Relaxed structures: W3MoS8

One point defect at a time was put into W3MoS8: S vacancy (site 1 of 4); H interstitial. The perfect cell has 48 atoms. Its lattice was held, and the atoms relaxed.

A neutral S vacancy (site 1 of 4) in W3MoS8 (P-6m2), 48-atom cell, relaxed in PBE+D3(BJ):
{"group": "P3m1", "cell": {"a": 6.306, "c": 24.262}, "sites": [["Mo", "1b", "1/3", "2/3", 0.0002], ["Mo", "3d", 0.3334, 0.1667, 0.0004], ["S", "1a", 0, 0, 0.0649], ["S", "1a", 0, 0, 0.435], ["S", "1a", 0, 0, 0.5649], ["S", "1a", 0, 0, 0.9359], ["S", "1b", "1/3", "2/3", 0.3149], ["S", "1b", "1/3", "2/3", 0.6856], ["S", "1b", "1/3", "2/3", 0.8154], ["S", "3d", 0, 0.5, 0.5649], ["S", "3d", 0.0007, 0.5004, 0.0648], ["S", "3d", 0.3318, 0.1659, 0.1845], ["S", "3d", 0.3333, 0.1667, 0.8154], ["S", "3d", 0.3333, 0.1667, 0.6855], ["S", "3d", 0.3393, 0.1697, 0.3134], ["S", "3d", 0.5, 0, 0.4351], ["S", "3d", 0.5001, 0.0003, 0.9358], ["W", "1a", 0, 0, 0.2491], ["W", "1a", 0, 0, 0.7505], ["W", "1b", "1/3", "2/3", 0.5], ["W", "3d", 0.0092, 0.5046, 0.2492], ["W", "3d", 0.3334, 0.1667, 0.5], ["W", "3d", 0.5, 0, 0.7505]]}

A neutral H interstitial in W3MoS8 (P-6m2), 48-atom cell, relaxed in PBE+D3(BJ):
{"group": "P3m1", "cell": {"a": 6.306, "c": 24.262}, "sites": [["H", "1b", "1/3", "2/3", 0.75], ["Mo", "1a", 0, 0, 0.9997], ["Mo", "3d", 0.5001, 0.0002, 0.9998], ["S", "1a", 0, 0, 0.1843], ["S", "1a", 0, 0, 0.3141], ["S", "1a", 0, 0, 0.6813], ["S", "1a", 0, 0, 0.8187], ["S", "1c", "2/3", "1/3", 0.0643], ["S", "1c", "2/3", "1/3", 0.4343], ["S", "1c", "2/3", "1/3", 0.5642], ["S", "1c", "2/3", "1/3", 0.9352], ["S", "3d", 0, 0.5, 0.1843], ["S", "3d", 0.1666, 0.3332, 0.4343], ["S", "3d", 0.1666, 0.3332, 0.0643], ["S", "3d", 0.1667, 0.3334, 0.9353], ["S", "3d", 0.1667, 0.3335, 0.5641], ["S", "3d", 0.5, 0, 0.3141], ["S", "3d", 0.5011, 0.0021, 0.6847], ["S", "3d", 0.5011, 0.0022, 0.8153], ["W", "1a", 0, 0, 0.4993], ["W", "1c", "2/3", "1/3", 0.2492], ["W", "1c", "2/3", "1/3", 0.75], ["W", "3d", 0.1586, 0.3173, 0.75], ["W", "3d", 0.1666, 0.3333, 0.2492], ["W", "3d", 0.5, 0.0001, 0.4992]]}
